Relaxed structures: Ca3Zn2Ga

Biaxial strain was applied to Ca3Zn2Ga in the (10-10) plane. Positive strain is tensile. Indices refer to the conventional cell of the ordered crystal (P-3m1). On the cubic axes of the simpler crystal in which Zn and Ga aren't told apart, (10-10) is of the type {211}. The atoms and the rest of the lattice relaxed, so that the only stress is the imposed one.

Ca3Zn2Ga (P-3m1), relaxed in r2SCAN (VASP):
{"group": "P-3m1", "cell": {"a": 5.161, "c": 12.683}, "sites": [["Ca", "2c", 0, 0, 0.2485], ["Ca", "2d", "1/3", "2/3", 0.0825], ["Ca", "2d", "1/3", "2/3", 0.5844], ["Ga", "2d", "1/3", "2/3", 0.8311], ["Zn", "1a", 0, 0, 0], ["Zn", "1b", 0, 0, 0.5], ["Zn", "2d", "1/3", "2/3", 0.3317]]}

Ca3Zn2Ga (P-3m1), -0.5% biaxial strain in the (10-10) plane, relaxed in r2SCAN (VASP):
{"group": "C2/m", "cell": {"a": 8.965, "b": 5.136, "c": 12.619, "beta": 90.23}, "sites": [["Ca", "4i", 0.0002, 0, 0.7514], ["Ca", "4i", 0.1664, 0.5, 0.4157], ["Ca", "4i", 0.1667, 0.5, 0.9175], ["Ga", "4i", 0.1669, 0.5, 0.1689], ["Zn", "2a", 0, 0, 0], ["Zn", "2c", 0, 0, 0.5], ["Zn", "4i", 0.1677, 0.5, 0.6682]]}

Ca3Zn2Ga (P-3m1), -0.5% biaxial strain in the (10-10) plane, relaxed in PBEsol (VASP):
{"group": "C2/m", "cell": {"a": 8.865, "b": 5.077, "c": 12.476, "beta": 90.27}, "sites": [["Ca", "4i", 0, 0, 0.7511], ["Ca", "4i", 0.1666, 0.5, 0.4162], ["Ca", "4i", 0.1666, 0.5, 0.9177], ["Ga", "4i", 0.167, 0.5, 0.1692], ["Zn", "2a", 0, 0, 0], ["Zn", "2c", 0, 0, 0.5], ["Zn", "4i", 0.1672, 0.5, 0.6692]]}

Ca3Zn2Ga (P-3m1), +0.5% biaxial strain in the (10-10) plane, relaxed in r2SCAN (VASP):
{"group": "C2/m", "cell": {"a": 8.914, "b": 5.187, "c": 12.746, "beta": 90.22}, "sites": [["Ca", "4i", 0.0004, 0, 0.7517], ["Ca", "4i", 0.1666, 0.5, 0.0824], ["Ca", "4i", 0.167, 0.5, 0.5846], ["Ga", "4i", 0.1666, 0.5, 0.8313], ["Zn", "2a", 0, 0, 0], ["Zn", "2c", 0, 0, 0.5], ["Zn", "4i", 0.1652, 0.5, 0.3312]]}

Ca3Zn2Ga (P-3m1), +0.5% biaxial strain in the (10-10) plane, relaxed in PBEsol (VASP):
{"group": "C2/m", "cell": {"a": 8.812, "b": 5.128, "c": 12.602, "beta": 90.25}, "sites": [["Ca", "4i", 0, 0, 0.2486], ["Ca", "4i", 0.1667, 0.5, 0.0823], ["Ca", "4i", 0.1667, 0.5, 0.5841], ["Ga", "4i", 0.1663, 0.5, 0.8306], ["Zn", "2a", 0, 0, 0], ["Zn", "2c", 0, 0, 0.5], ["Zn", "4i", 0.1662, 0.5, 0.3302]]}

Ca3Zn2Ga (P-3m1), +1% biaxial strain in the (10-10) plane, relaxed in r2SCAN (VASP):
{"group": "C2/m", "cell": {"a": 8.891, "b": 5.213, "c": 12.81, "beta": 90.42}, "sites": [["Ca", "4i", 0, 0, 0.7519], ["Ca", "4i", 0.1667, 0.5, 0.0824], ["Ca", "4i", 0.1668, 0.5, 0.5847], ["Ga", "4i", 0.1659, 0.5, 0.8311], ["Zn", "2a", 0, 0, 0], ["Zn", "2c", 0, 0, 0.5], ["Zn", "4i", 0.1654, 0.5, 0.331]]}

Ca3Zn2Ga (P-3m1), +1% biaxial strain in the (10-10) plane, relaxed in PBEsol (VASP):
{"group": "C2/m", "cell": {"a": 8.788, "b": 5.153, "c": 12.664, "beta": 90.48}, "sites": [["Ca", "4i", 0, 0, 0.2485], ["Ca", "4i", 0.1668, 0.5, 0.0822], ["Ca", "4i", 0.1668, 0.5, 0.5842], ["Ga", "4i", 0.1659, 0.5, 0.8305], ["Zn", "2a", 0, 0, 0], ["Zn", "2c", 0, 0, 0.5], ["Zn", "4i", 0.1658, 0.5, 0.3299]]}

Ca3Zn2Ga (P-3m1), +1% biaxial strain in the (10-10) plane, other dimensions held, relaxed in r2SCAN (VASP):
{"group": "C2/m", "cell": {"a": 8.94, "b": 5.213, "c": 12.81, "beta": 90.0}, "sites": [["Ca", "4i", 0.0003, 0, 0.2481], ["Ca", "4i", 0.1665, 0.5, 0.5848], ["Ca", "4i", 0.1668, 0.5, 0.0824], ["Ga", "4i", 0.1661, 0.5, 0.8313], ["Zn", "2a", 0, 0, 0], ["Zn", "2c", 0, 0, 0.5], ["Zn", "4i", 0.1669, 0.5, 0.3312]]}

Ca3Zn2Ga (P-3m1), +1% biaxial strain in the (10-10) plane, other dimensions held, relaxed in PBEsol (VASP):
{"group": "C2/m", "cell": {"a": 8.838, "b": 5.153, "c": 12.664, "beta": 90.0}, "sites": [["Ca", "4i", 0.0001, 0, 0.7515], ["Ca", "4i", 0.1667, 0.5, 0.0822], ["Ca", "4i", 0.1668, 0.5, 0.5842], ["Ga", "4i", 0.1664, 0.5, 0.8306], ["Zn", "2a", 0, 0, 0], ["Zn", "2c", 0, 0, 0.5], ["Zn", "4i", 0.1661, 0.5, 0.33]]}
